Computed properties of TaWIrCo5 (Amm2)

The starting structure is that of TaCo3 (P6_3/mmc), with 1/2 of the Ta replaced by W and 1/6 of the Co replaced by Ir in one ordered arrangement.

Method
We optimised the atoms and lattice with plane-wave r2SCAN in our DFT code, keeping the symmetry. For comparison we relaxed it with the hybrid HSE06 (our DFT code) and PBEsol (our DFT code).

Computing times, on virtual CPUs of a shared AMD EPYC server
Method | k-points | One run
r2SCAN (our DFT code) | 9×8×8 | 2 min on 1 CPU
PBEsol (our DFT code) | 9×8×8 | 75 s on 1 CPU
r2SCAN+rVV10 (our DFT code) | 9×8×8 | 82 s on 1 CPU
HSE06 (our DFT code) | 7×7×7 | 83 s on 6 CPUs
RPA@r2SCAN (VASP) | n/a | not given
One run is the wall time to compute the 8-atom cell from scratch, at fixed geometry with those k-points, plus any analysis of its bands, orbitals and charges, which differs between methods. The RPA's time for a cell covers about twenty starts of its program, on the primitive cell and several k-meshes, which count as one run.

The properties listed below are for a state with no moment on Co. HSE06 tends to make a metal's bands too wide and its moments too large, so a GGA is often nearer to measurement. The density of states is a broadened average over interpolated bands, and can be 20% or more from the value at the Fermi level itself.

Structure
data_TaWIrCo5
_symmetry_space_group_name_H-M 'Amm2'
_symmetry_Int_Tables_number 38
_cell_length_a 4.144
_cell_length_b 5.207
_cell_length_c 8.938
_cell_angle_alpha 90
_cell_angle_beta 90
_cell_angle_gamma 90
loop_
_atom_site_label
_atom_site_fract_x
_atom_site_fract_y
_atom_site_fract_z
Co1 0 0 0.8416
Co2 0 0.2427 0.0763
Co3 0.5 0.2578 0.418
Ta1 0.5 0 0.6671
W1 0 0 0.3414
Ir1 0.5 0 0.1613

Stability
At 0 K, PBEsol finds no imaginary vibration at the zone centre. The RPA's numerical error is about 5 meV per atom in a crystal with a clear gap and 15 in one without, or at times three times that, so it doesn't resolve smaller differences. Its formation energies count from magnetic elements whose own energies can be 0.1 to 0.2 eV per atom off. In RPA@r2SCAN (VASP), at the r2SCAN geometry, this crystal's formation energy from the elements is −0.141 eV/atom.

Properties
Property | Method and value
Formation energy (eV/atom) | r2SCAN gives −0.076, HSE06 gives 0.232, PBEsol gives −0.258
Volume per atom (Å³) | r2SCAN gives 12.05, HSE06 gives 11.92, PBEsol gives 11.95
Bulk modulus (GPa) | r2SCAN gives 302, HSE06 gives 304, PBEsol gives 306
Density of states at E_F (states/eV per atom) | r2SCAN gives 0.81, HSE06 gives 0.38, PBEsol gives 0.87
Shear modulus (GPa) | r2SCAN gives 151, HSE06 gives 163, PBEsol gives 153
Debye temperature from elasticity (K) | r2SCAN gives 465, HSE06 gives 481, PBEsol gives 466

It has no band gap in r2SCAN, and the states at the Fermi level are mainly Co d. It has none in HSE06 either.